Relaxed structures: MgIrNiGa

In MgIrNiGa, a fraction x of the Mg atoms was replaced by Li. Every composition used one cell of 12 atoms with 3 of these sites, and the atoms and the lattice relaxed.

MgIrNiGa (I-4m2), relaxed in r2SCAN (our DFT code):
{"group": "I-4m2", "cell": {"a": 4.229, "c": 6.003}, "sites": [["Ga", "2b", 0, 0, 0.5], ["Ir", "2c", 0, 0.5, 0.25], ["Mg", "2a", 0, 0, 0], ["Ni", "2d", 0, 0.5, 0.75]]}

MgIrNiGa (I-4m2), relaxed in PBEsol (our DFT code):
{"group": "I-4m2", "cell": {"a": 4.224, "c": 5.979}, "sites": [["Ga", "2b", 0, 0, 0.5], ["Ir", "2c", 0, 0.5, 0.25], ["Mg", "2a", 0, 0, 0], ["Ni", "2d", 0, 0.5, 0.75]]}

LiMg2Ir3Ni3Ga3 (Imm2), relaxed in PBEsol (our DFT code):
{"group": "Imm2", "cell": {"a": 4.175, "b": 12.509, "c": 5.914}, "sites": [["Ga", "2a", 0, 0, 0.4953], ["Ga", "4d", 0, 0.3314, 0.5018], ["Ir", "2b", 0, 0.5, 0.7395], ["Ir", "4d", 0, 0.1631, 0.7555], ["Li", "2a", 0, 0, 0.0013], ["Mg", "4d", 0, 0.3347, 0.9998], ["Ni", "2b", 0, 0.5, 0.2624], ["Ni", "4d", 0, 0.1634, 0.2437]]}

LiMg2Ir3Ni3Ga3 (Imm2), relaxed in BEEF-vdW (VASP):
{"group": "Imm2", "cell": {"a": 4.246, "b": 12.721, "c": 6.016}, "sites": [["Ga", "2a", 0, 0, 0.4955], ["Ga", "4d", 0, 0.3317, 0.5017], ["Ir", "2b", 0, 0.5, 0.7403], ["Ir", "4d", 0, 0.1633, 0.7551], ["Li", "2a", 0, 0, 0.0014], ["Mg", "4d", 0, 0.3346, 0.9998], ["Ni", "2b", 0, 0.5, 0.2617], ["Ni", "4d", 0, 0.1635, 0.244]]}

LiMg2Ir3Ni3Ga3 (Imm2), relaxed in HSE06 (our DFT code):
{"group": "Imm2", "cell": {"a": 4.184, "b": 12.547, "c": 5.923}, "sites": [["Ga", "2a", 0, 0, 0.4962], ["Ga", "4d", 0, 0.3328, 0.5015], ["Ir", "2b", 0, 0.5, 0.7422], ["Ir", "4d", 0, 0.164, 0.7542], ["Li", "2a", 0, 0, 0.0007], ["Mg", "4d", 0, 0.3343, 0.9999], ["Ni", "2b", 0, 0.5, 0.2593], ["Ni", "4d", 0, 0.1641, 0.2452]]}

Li2MgIr3Ni3Ga3 (Imm2), relaxed in PBEsol (our DFT code):
{"group": "Imm2", "cell": {"a": 4.127, "b": 12.372, "c": 5.838}, "sites": [["Ga", "2a", 0, 0, 0.4968], ["Ga", "4d", 0, 0.3347, 0.5019], ["Ir", "2b", 0, 0.5, 0.2404], ["Ir", "4d", 0, 0.1695, 0.2548], ["Li", "4d", 0, 0.3319, 0.9997], ["Mg", "2a", 0, 0, 0.0003], ["Ni", "2b", 0, 0.5, 0.7607], ["Ni", "4d", 0, 0.1695, 0.7445]]}

Li2MgIr3Ni3Ga3 (Imm2), relaxed in BEEF-vdW (VASP):
{"group": "Imm2", "cell": {"a": 4.198, "b": 12.586, "c": 5.938}, "sites": [["Ga", "2a", 0, 0, 0.4969], ["Ga", "4d", 0, 0.3345, 0.5019], ["Ir", "2b", 0, 0.5, 0.241], ["Ir", "4d", 0, 0.1694, 0.2545], ["Li", "4d", 0, 0.3321, 0.9996], ["Mg", "2a", 0, 0, 0.0002], ["Ni", "2b", 0, 0.5, 0.7603], ["Ni", "4d", 0, 0.1694, 0.7448]]}

LiIrNiGa (Imm2), relaxed in r2SCAN (our DFT code):
{"group": "Imm2", "cell": {"a": 4.087, "b": 4.09, "c": 5.783}, "sites": [["Ga", "2a", 0, 0, 0.4999], ["Ir", "2b", 0, 0.5, 0.2501], ["Li", "2a", 0, 0, 0.0001], ["Ni", "2b", 0, 0.5, 0.7499]]}

LiIrNiGa (Imm2), relaxed in PBEsol (our DFT code):
{"group": "Imm2", "cell": {"a": 4.075, "b": 4.077, "c": 5.765}, "sites": [["Ga", "2a", 0, 0, 0.4999], ["Ir", "2b", 0, 0.5, 0.25], ["Li", "2a", 0, 0, 0.0001], ["Ni", "2b", 0, 0.5, 0.75]]}

LiIrNiGa (Imm2), relaxed in BEEF-vdW (VASP):
{"group": "Imm2", "cell": {"a": 4.146, "b": 4.149, "c": 5.865}, "sites": [["Ga", "2a", 0, 0, 0.5], ["Ir", "2b", 0, 0.5, 0.75], ["Li", "2a", 0, 0, 0], ["Ni", "2b", 0, 0.5, 0.25]]}

LiIrNiGa (Imm2), relaxed in HSE06 (our DFT code):
{"group": "Imm2", "cell": {"a": 4.086, "b": 4.088, "c": 5.777}, "sites": [["Ga", "2a", 0, 0, 0.5001], ["Ir", "2b", 0, 0.5, 0.75], ["Li", "2a", 0, 0, 0.9999], ["Ni", "2b", 0, 0.5, 0.25]]}
